Monoclinic Sn3Ge2Si4C3 from first principles

This crystal was modelled from Ge5Si4C3 (Cm; itself made from Si by substitution) by replacing 60% of the Ge by Sn in an ordered pattern.

PBE: plane-wave DFT (VASP), gave the structure
MACE-MPA-0: machine-learned potential, relaxed for itself

Computing times, on virtual CPUs of a shared server
Method | k-points | One run
PBE (VASP) | 8×8×4 | not given
SCAN (GPAW) | 8×8×4 | 8 min on 8 CPUs
MACE-MPA-0 | n/a | under 1 s on 1 CPU
One run is the wall time to compute the 12-atom cell from scratch, at fixed geometry with those k-points, plus any analysis of its bands, orbitals and charges, which differs between methods.

The density of states is a broadened average over interpolated bands, and can be 20% or more from the value at the Fermi level itself. The formation energy's elemental references include diamond-cubic C.

data_Sn3Ge2Si4C3
_symmetry_space_group_name_H-M 'Cm'
_symmetry_Int_Tables_number 8
_cell_length_a 14.139
_cell_length_b 3.651
_cell_length_c 9.078
_cell_angle_alpha 90
_cell_angle_beta 107.42
_cell_angle_gamma 90
loop_
_atom_site_label
_atom_site_fract_x
_atom_site_fract_y
_atom_site_fract_z
C1 0.1988 0 0.4638
C2 0.5337 0 0.1302
C3 0.7523 0 0.9371
Si1 0.4618 0 0.9137
Si2 0.4238 0 0.2093
Si3 0.265 0 0.0379
Si4 0.8522 0 0.8312
Ge1 0.0927 0 0.5679
Sn1 0.6 0 0.7744
Ge2 0.7754 0 0.5394
Sn2 0.9117 0 0.3944
Sn3 0.1327 0 0.2007

Property | Method and value
Formation energy (eV/atom) | PBE gives 0.455, MACE-MPA-0 gives 0.364
Volume per atom (Å³) | PBE gives 18.63, MACE-MPA-0 gives 18.14
Bulk modulus (GPa) | MACE-MPA-0 gives 76
Density of states within 0.4 eV of E_F (states/eV per atom) | PBE gives 0.19

It has no band gap in PBE.

At 0 K, MACE-MPA-0 finds it unstable, with imaginary vibration in a supercell of 48 atoms (down to 36i cm⁻¹). In PBE it is unstable against its elements.